Relaxed structures: Sr2Pd4Ga3Al

One point defect at a time was put into Sr2Pd4Ga3Al: Pd-on-Ga antisite (4-fold site); Sr vacancy. The perfect cell has 40 atoms. Its lattice was held, and the atoms relaxed.

Sr2Pd4Ga3Al (P-4m2), relaxed in r2SCAN:
{"group": "P-4m2", "cell": {"a": 4.421, "c": 10.206}, "sites": [["Al", "1d", 0, 0, 0.5], ["Ga", "1c", 0.5, 0.5, 0.5], ["Ga", "2g", 0, 0.5, 0.8791], ["Pd", "1a", 0, 0, 0], ["Pd", "1b", 0.5, 0.5, 0], ["Pd", "2g", 0, 0.5, 0.628], ["Sr", "2g", 0, 0.5, 0.2437]]}

Sr2Pd4Ga3Al (P-4m2), relaxed in PBEsol:
{"group": "P-4m2", "cell": {"a": 4.35, "c": 10.29}, "sites": [["Al", "1d", 0, 0, 0.5], ["Ga", "1c", 0.5, 0.5, 0.5], ["Ga", "2g", 0, 0.5, 0.8767], ["Pd", "1a", 0, 0, 0], ["Pd", "1b", 0.5, 0.5, 0], ["Pd", "2g", 0, 0.5, 0.6294], ["Sr", "2g", 0, 0.5, 0.2445]]}

Sr2Pd4Ga3Al (P-4m2), relaxed in r2SCAN+SOC:
{"group": "P-4m2", "cell": {"a": 4.418, "c": 10.215}, "sites": [["Al", "1d", 0, 0, 0.5], ["Ga", "1c", 0.5, 0.5, 0.5], ["Ga", "2g", 0, 0.5, 0.879], ["Pd", "1a", 0, 0, 0], ["Pd", "1b", 0.5, 0.5, 0], ["Pd", "2g", 0, 0.5, 0.6281], ["Sr", "2g", 0, 0.5, 0.2438]]}

A neutral Pd-on-Ga antisite (4-fold site) in Sr2Pd4Ga3Al (P-4m2), 40-atom cell, relaxed in r2SCAN:
{"group": "I-4m2", "cell": {"a": 8.841, "c": 20.412}, "sites": [["Al", "8h", 0.2422, 0.2578, 0.25], ["Ga", "2d", 0, 0.5, 0.75], ["Ga", "4e", 0, 0, 0.2497], ["Ga", "8i", 0, 0.2489, 0.562], ["Ga", "8i", 0, 0.2498, 0.0586], ["Pd", "2a", 0, 0, 0], ["Pd", "2b", 0, 0, 0.5], ["Pd", "2c", 0, 0.5, 0.25], ["Pd", "4f", 0, 0.5, 0.5012], ["Pd", "8g", 0.2479, 0.2479, 0.5], ["Pd", "8i", 0, 0.2392, 0.1823], ["Pd", "8i", 0, 0.2494, 0.6878], ["Sr", "8i", 0, 0.2496, 0.8775], ["Sr", "8i", 0, 0.2546, 0.3772]]}

A neutral Pd-on-Ga antisite (4-fold site) in Sr2Pd4Ga3Al (P-4m2), 40-atom cell, relaxed in PBEsol:
{"group": "I-4m2", "cell": {"a": 8.701, "c": 20.58}, "sites": [["Al", "8h", 0.2408, 0.2592, 0.25], ["Ga", "2d", 0, 0.5, 0.75], ["Ga", "4e", 0, 0, 0.2496], ["Ga", "8i", 0, 0.2485, 0.5635], ["Ga", "8i", 0, 0.2503, 0.0594], ["Pd", "2a", 0, 0, 0], ["Pd", "2b", 0, 0, 0.5], ["Pd", "2c", 0, 0.5, 0.25], ["Pd", "4f", 0, 0.5, 0.5017], ["Pd", "8g", 0.2476, 0.2476, 0.5], ["Pd", "8i", 0, 0.2394, 0.181], ["Pd", "8i", 0, 0.2493, 0.6874], ["Sr", "8i", 0, 0.2498, 0.8772], ["Sr", "8i", 0, 0.2544, 0.3768]]}

A neutral Pd-on-Ga antisite (4-fold site) in Sr2Pd4Ga3Al (P-4m2), 40-atom cell, relaxed in r2SCAN+SOC:
{"group": "I-4m2", "cell": {"a": 8.835, "c": 20.43}, "sites": [["Al", "8h", 0.2422, 0.2578, 0.25], ["Ga", "2d", 0, 0.5, 0.75], ["Ga", "4e", 0, 0, 0.2497], ["Ga", "8i", 0, 0.2489, 0.562], ["Ga", "8i", 0, 0.2498, 0.0587], ["Pd", "2a", 0, 0, 0], ["Pd", "2b", 0, 0, 0.5], ["Pd", "2c", 0, 0.5, 0.25], ["Pd", "4f", 0, 0.5, 0.5012], ["Pd", "8g", 0.2479, 0.2479, 0.5], ["Pd", "8i", 0, 0.2392, 0.1823], ["Pd", "8i", 0, 0.2494, 0.6878], ["Sr", "8i", 0, 0.2497, 0.8774], ["Sr", "8i", 0, 0.2545, 0.3771]]}

A neutral Sr vacancy in Sr2Pd4Ga3Al (P-4m2), 40-atom cell, relaxed in r2SCAN:
39
Lattice="0 8.8411 0 -8.8411 0 0 4.4206 4.4206 10.2062" pbc="T T T"
Pd -4.421 0.013 0.021
Pd -6.624 2.21 0.011
Pd -2.218 2.21 0.011
Pd -4.421 4.407 0.021
Pd 0 4.424 0.017
Pd -6.641 6.631 0.025
Pd -2.2 6.631 0.025
Pd 0 8.838 0.017
Ga -6.664 4.386 1.261
Ga -2.177 4.386 1.261
Ga -6.664 8.875 1.261
Ga -2.177 8.875 1.261
Sr -4.421 2.21 2.5
Sr -4.421 6.631 2.467
Sr 0 6.631 2.501
Pd -6.614 4.428 3.798
Pd -2.227 4.428 3.798
Pd -6.614 8.834 3.798
Pd -2.227 8.834 3.798
Al 0 4.31 5.026
Al 0 8.952 5.026
Ga -2.142 2.21 5.055
Ga 2.142 2.21 5.055
Al -4.421 4.447 5.109
Ga -6.6 6.631 5.101
Ga -2.241 6.631 5.101
Al -4.421 8.815 5.109
Pd 0 6.631 6.323
Pd -4.421 6.631 6.438
Pd -4.421 11.051 6.358
Pd 0 11.051 6.46
Sr -2.207 4.425 7.721
Sr 2.207 4.425 7.721
Sr -2.207 8.837 7.721
Sr 2.207 8.837 7.721
Ga 0 6.631 8.945
Ga -4.421 6.631 9.007
Ga -4.421 11.051 8.961
Ga 0 11.051 9.006

A neutral Sr vacancy in Sr2Pd4Ga3Al (P-4m2), 40-atom cell, relaxed in PBEsol:
39
Lattice="0 8.7008 0 -8.7008 0 0 4.3504 4.3504 10.2902" pbc="T T T"
Pd 0 0.005 0.005
Pd -6.527 2.175 -0.001
Pd -2.174 2.175 -0.001
Pd -4.35 4.343 0.026
Pd 0 4.346 0.005
Pd -6.53 6.526 0.03
Pd -2.171 6.526 0.03
Pd -4.35 8.709 0.026
Ga -6.563 4.311 1.295
Ga -2.137 4.311 1.295
Ga -6.563 8.74 1.295
Ga -2.137 8.74 1.295
Sr -4.35 2.175 2.521
Sr -4.35 6.526 2.505
Sr 0 6.526 2.522
Pd -6.512 4.353 3.813
Pd -2.188 4.353 3.813
Pd -6.512 8.699 3.813
Pd -2.188 8.699 3.813
Ga -2.127 2.175 5.11
Ga 2.127 2.175 5.11
Al 0 4.27 5.085
Al -4.35 4.363 5.148
Ga -6.509 6.526 5.139
Ga -2.192 6.526 5.139
Al -4.35 8.688 5.148
Al 0 8.781 5.085
Pd 0 6.526 6.418
Pd -4.35 10.876 6.449
Pd -4.35 6.526 6.484
Pd 0 10.876 6.515
Sr -2.172 4.353 7.775
Sr 2.172 4.353 7.775
Sr -2.172 8.698 7.775
Sr 2.172 8.698 7.775
Ga -4.35 6.526 9.029
Ga 0 6.526 9.007
Ga -4.35 10.876 9.023
Ga 0 10.876 9.05

A neutral Sr vacancy in Sr2Pd4Ga3Al (P-4m2), 40-atom cell, relaxed in r2SCAN+SOC:
39
Lattice="0 8.8353 0 -8.8353 0 0 4.4177 4.4177 10.215" pbc="T T T"
Pd -4.418 0.013 0.021
Pd -6.62 2.209 0.011
Pd -2.216 2.209 0.011
Pd -4.418 4.404 0.021
Pd 0 4.421 0.017
Pd -6.637 6.626 0.025
Pd -2.198 6.626 0.025
Pd 0 8.832 0.017
Ga -6.66 4.383 1.263
Ga -2.176 4.383 1.263
Ga -6.66 8.87 1.263
Ga -2.176 8.87 1.263
Sr -4.418 2.209 2.504
Sr -4.418 6.626 2.47
Sr 0 6.626 2.505
Pd -6.61 4.424 3.801
Pd -2.225 4.424 3.801
Pd -6.61 8.829 3.801
Pd -2.225 8.829 3.801
Al 0 4.307 5.031
Al 0 8.946 5.031
Ga -2.141 2.209 5.061
Ga 2.141 2.209 5.061
Al -4.418 4.444 5.113
Ga -6.596 6.626 5.105
Ga -2.24 6.626 5.105
Al -4.418 8.809 5.113
Pd 0 6.626 6.328
Pd -4.418 6.626 6.443
Pd -4.418 11.044 6.364
Pd 0 11.044 6.466
Sr -2.206 4.422 7.726
Sr 2.206 4.422 7.726
Sr -2.206 8.831 7.726
Sr 2.206 8.831 7.726
Ga -4.418 6.626 9.012
Ga 0 6.626 8.952
Ga -4.418 11.044 8.967
Ga 0 11.044 9.013
